Relaxed structures: In5AlN6

One point defect at a time was put into In5AlN6: Al-on-In antisite (site 2 of 5); In vacancy (site 4 of 5); Al-on-In antisite (site 4 of 5). The perfect cell has 36 atoms. Its lattice was held, and the atoms relaxed.

A neutral Al-on-In antisite (site 2 of 5) in In5AlN6 (P3m1), 36-atom cell, relaxed in r2SCAN (VASP):
{"group": "P31m", "cell": {"a": 5.994, "c": 17.075}, "sites": [["Al", "1a", 0, 0, 0.7975], ["Al", "3c", 0, 0.6653, 0.1203], ["In", "1a", 0, 0, 0.281], ["In", "2b", "1/3", "2/3", 0.2811], ["In", "2b", "1/3", "2/3", 0.7966], ["In", "3c", 0, 0.329, 0.964], ["In", "3c", 0, 0.3346, 0.4552], ["In", "3c", 0, 0.6731, 0.629], ["N", "1a", 0, 0, 0.1511], ["N", "1a", 0, 0, 0.6847], ["N", "2b", "1/3", "2/3", 0.1517], ["N", "2b", "1/3", "2/3", 0.6709], ["N", "3c", 0, 0.3025, 0.8363], ["N", "3c", 0, 0.3335, 0.328], ["N", "3c", 0, 0.6632, 0.0106], ["N", "3c", 0, 0.669, 0.5017]]}

A neutral Al-on-In antisite (site 2 of 5) in In5AlN6 (P3m1), 36-atom cell, relaxed in PBEsol (VASP):
{"group": "P31m", "cell": {"a": 5.981, "c": 17.027}, "sites": [["Al", "1a", 0, 0, 0.7975], ["Al", "3c", 0, 0.6654, 0.1207], ["In", "1a", 0, 0, 0.281], ["In", "2b", "1/3", "2/3", 0.2811], ["In", "2b", "1/3", "2/3", 0.7968], ["In", "3c", 0, 0.3292, 0.9639], ["In", "3c", 0, 0.3346, 0.4551], ["In", "3c", 0, 0.673, 0.629], ["N", "1a", 0, 0, 0.1513], ["N", "1a", 0, 0, 0.684], ["N", "2b", "1/3", "2/3", 0.1519], ["N", "2b", "1/3", "2/3", 0.6708], ["N", "3c", 0, 0.3035, 0.8362], ["N", "3c", 0, 0.3335, 0.3281], ["N", "3c", 0, 0.6633, 0.0103], ["N", "3c", 0, 0.6689, 0.5017]]}

A neutral In vacancy (site 4 of 5) in In5AlN6 (P3m1), 36-atom cell, spin-polarized, relaxed in r2SCAN (VASP):
{"group": "P31m", "cell": {"a": 5.994, "c": 17.075}, "sites": [["Al", "3c", 0, 0.3332, 0.1221], ["In", "1a", 0, 0, 0.9685], ["In", "2b", "1/3", "2/3", 0.4477], ["In", "2b", "1/3", "2/3", 0.9687], ["In", "3c", 0, 0.3311, 0.627], ["In", "3c", 0, 0.6665, 0.798], ["In", "3c", 0, 0.6677, 0.2803], ["N", "1a", 0, 0, 0.3185], ["N", "1a", 0, 0, 0.8425], ["N", "2b", "1/3", "2/3", 0.3242], ["N", "2b", "1/3", "2/3", 0.8426], ["N", "3c", 0, 0.3332, 0.013], ["N", "3c", 0, 0.3685, 0.5033], ["N", "3c", 0, 0.6654, 0.1513], ["N", "3c", 0, 0.6662, 0.6719]]}

A neutral In vacancy (site 4 of 5) in In5AlN6 (P3m1), 36-atom cell, spin-polarized, relaxed in PBEsol (VASP):
{"group": "P31m", "cell": {"a": 5.981, "c": 17.027}, "sites": [["Al", "3c", 0, 0.3328, 0.1228], ["In", "1a", 0, 0, 0.9681], ["In", "2b", "1/3", "2/3", 0.4511], ["In", "2b", "1/3", "2/3", 0.9684], ["In", "3c", 0, 0.331, 0.6257], ["In", "3c", 0, 0.6625, 0.2811], ["In", "3c", 0, 0.6665, 0.7974], ["N", "1a", 0, 0, 0.3122], ["N", "1a", 0, 0, 0.8424], ["N", "2b", "1/3", "2/3", 0.3261], ["N", "2b", "1/3", "2/3", 0.8426], ["N", "3c", 0, 0.3331, 0.0131], ["N", "3c", 0, 0.3585, 0.5023], ["N", "3c", 0, 0.6649, 0.1518], ["N", "3c", 0, 0.6663, 0.6717]]}

A neutral Al-on-In antisite (site 4 of 5) in In5AlN6 (P3m1), 36-atom cell, relaxed in r2SCAN (VASP):
{"group": "P31m", "cell": {"a": 5.994, "c": 17.075}, "sites": [["Al", "1a", 0, 0, 0.4539], ["Al", "3c", 0, 0.3325, 0.1245], ["In", "1a", 0, 0, 0.9682], ["In", "2b", "1/3", "2/3", 0.4531], ["In", "2b", "1/3", "2/3", 0.9684], ["In", "3c", 0, 0.329, 0.6206], ["In", "3c", 0, 0.6658, 0.7946], ["In", "3c", 0, 0.6732, 0.2852], ["N", "1a", 0, 0, 0.3411], ["N", "1a", 0, 0, 0.8407], ["N", "2b", "1/3", "2/3", 0.3273], ["N", "2b", "1/3", "2/3", 0.8414], ["N", "3c", 0, 0.3025, 0.4927], ["N", "3c", 0, 0.3335, 0.0148], ["N", "3c", 0, 0.6631, 0.6673], ["N", "3c", 0, 0.6693, 0.1556]]}

A neutral Al-on-In antisite (site 4 of 5) in In5AlN6 (P3m1), 36-atom cell, relaxed in PBEsol (VASP):
{"group": "P31m", "cell": {"a": 5.981, "c": 17.027}, "sites": [["Al", "1a", 0, 0, 0.454], ["Al", "3c", 0, 0.3328, 0.1249], ["In", "1a", 0, 0, 0.968], ["In", "2b", "1/3", "2/3", 0.4533], ["In", "2b", "1/3", "2/3", 0.9681], ["In", "3c", 0, 0.3292, 0.6206], ["In", "3c", 0, 0.6658, 0.7945], ["In", "3c", 0, 0.6731, 0.2852], ["N", "1a", 0, 0, 0.3408], ["N", "1a", 0, 0, 0.8406], ["N", "2b", "1/3", "2/3", 0.3275], ["N", "2b", "1/3", "2/3", 0.8412], ["N", "3c", 0, 0.3035, 0.4929], ["N", "3c", 0, 0.3335, 0.0144], ["N", "3c", 0, 0.6632, 0.6674], ["N", "3c", 0, 0.669, 0.1557]]}
